Rh4Zn3As (I4/mmm)

Rh4Zn3As was derived from Rh4Zn3Sb (I4/mmm) by replacing Sb by As.

The geometry is from r2SCAN (our DFT code, 500 eV cutoff) under symmetry constraints. Single-point runs followed with the hybrid HSE06 (our DFT code). Values from PBEsol (our DFT code) and the machine-learned potential PET-MAD-S 1.6 follow a separate relaxation.

Computing times, on virtual CPUs of a shared AMD EPYC server
Method | k-points | One run
r2SCAN (our DFT code) | 8×8×8 | 69 s on 1 CPU
r2SCAN (VASP) | 8×8×8 | not given
PBEsol (our DFT code) | 8×8×8 | 52 s on 1 CPU
MS-B86bl (VASP) | 8×8×8 | not given
r2SCAN+SOC (our DFT code) | 8×8×8 | 71 s on 2 CPUs
HSE06 (our DFT code) | 7×7×7 | 61 s on 6 CPUs
PET-MAD-S 1.6 | n/a | under 1 s on 1 CPU
PBEsol+DMFT (w2dynamics) | 10×10×10 | not given
One run is the wall time to compute the 8-atom cell from scratch, at fixed geometry with those k-points, plus any analysis of its bands, orbitals and charges, which differs between methods. DMFT's k-points and times are for primitive cells, which can have fewer atoms, and one run covers its bands and all the iterations of its loop.

HSE06 tends to make a metal's bands too wide and its moments too large, so a GGA is often nearer to measurement. The density of states is a broadened average over interpolated bands, and can be 20% or more from the value at the Fermi level itself.

Property | Method and value
Formation energy (eV/atom) | r2SCAN gives −0.481, PBEsol gives −0.445, PET-MAD-S 1.6 gives −0.485
Volume per atom (Å³) | r2SCAN gives 13.43, PBEsol gives 13.26, PET-MAD-S 1.6 gives 13.47
Bulk modulus (GPa) | PBEsol gives 205, PET-MAD-S 1.6 gives 172
Density of states at E_F (states/eV per atom) | r2SCAN gives 0.25, HSE06 gives 0.16, PBEsol gives 0.26
Shear modulus (GPa) | PBEsol gives 80, PET-MAD-S 1.6 gives 78
Debye temperature from elasticity (K) | PBEsol gives 386, PET-MAD-S 1.6 gives 381
Highest phonon at Γ (cm⁻¹) | PBEsol gives 255, PET-MAD-S 1.6 gives 251

It has no band gap in r2SCAN, and the states at the Fermi level are mainly Rh d. It has none in HSE06 either. Dynamical mean-field theory (PBEsol+DMFT in w2dynamics; U = 4.5 eV and J = 0.67 eV on Rh d; a static U of 2 eV on As p) describes the paramagnet at 600 K. Such results depend on U and J, and some true Mott insulators stay metals. The paramagnet is a Fermi liquid. It has a mass enhancement of 1.1 and no large unscreened d moment.

At 0 K, PBEsol finds no imaginary vibration at the zone centre.

{"space_group": "I4/mmm (No. 139)", "abc_angstrom": [4.234, 4.234, 11.982], "angles": [90, 90, 90], "sites": [["Zn", "2a", 0, 0, 0], ["Zn", "4e", 0, 0, 0.2453], ["Rh", "8g", 0, 0.5, 0.1207], ["As", "2b", 0, 0, 0.5]]}